Computed properties of Au2ZnSnSe4 (I-42m)

The starting structure is that of Cu2ZnSnSe4 (I-42m), with Cu replaced by Au.

How was it computed?
The geometry is from PBEsol (VASP, 450 eV cutoff) under symmetry constraints. Values from the machine-learned potential MACE-MPA-0 follow a separate relaxation.

Computing times, on virtual CPUs of a shared server
Method | k-points | One run
PBEsol (VASP) | 9×9×9 | 4.3 min on 2 CPUs
MACE-MPA-0 | n/a | under 1 s on 1 CPU
One run is the wall time to compute the 8-atom cell from scratch, at fixed geometry with those k-points, plus any analysis of its bands, orbitals and charges, which differs between methods.

A machine-learned potential finds that this structure, once disturbed, distorts and gains at least 44 meV per atom. The density of states is a broadened average over interpolated bands, and can be 20% or more from the value at the Fermi level itself. The orbitals' densities at the program's own Fermi level add up to more than the PBEsol density of states. Two such values in three are over 10% too low, and some by half.

Where are the atoms?
data_Au2ZnSnSe4
_symmetry_space_group_name_H-M 'I-42m'
_symmetry_Int_Tables_number 121
_cell_length_a 5.844
_cell_length_b 5.844
_cell_length_c 11.975
_cell_angle_alpha 90
_cell_angle_beta 90
_cell_angle_gamma 90
loop_
_atom_site_label
_atom_site_fract_x
_atom_site_fract_y
_atom_site_fract_z
Zn1 0 0 0
Se1 0.2605 0.2605 0.3758
Sn1 0 0 0.5
Au1 0 0.5 0.25

What is known of its stability?
At 0 K, MACE-MPA-0 finds a vibration that is very soft or unstable.

What does the calculation predict?
Property | Method and value
Formation energy (eV/atom) | PBEsol gives −0.193, MACE-MPA-0 gives −0.251
Volume per atom (Å³) | PBEsol gives 25.56, MACE-MPA-0 gives 26.97
Density of states at E_F (states/eV per atom) | PBEsol gives 0.15

It has no band gap in PBEsol, and the states at the Fermi level are mainly Se p and Au d.